Relaxed structures: Mo2Ni

In Mo2Ni at 3 GPa, every Ni atom was replaced by Ru, Rh or Ir. Each began in the structure of Mo2Ni, and the atoms and the lattice relaxed at 3 GPa within its symmetry.

Mo2Ni (Fm-3m), at 3 GPa, relaxed in r2SCAN (VASP):
{"group": "Fm-3m", "cell": {"a": 5.695}, "sites": [["Mo", "8c", 0.25, 0.25, 0.25], ["Ni", "4a", 0, 0, 0]]}

Mo2Ir (Fm-3m), at 3 GPa, relaxed in r2SCAN (VASP):
{"group": "Fm-3m", "cell": {"a": 5.978}, "sites": [["Ir", "4a", 0, 0, 0], ["Mo", "8c", 0.25, 0.25, 0.25]]}
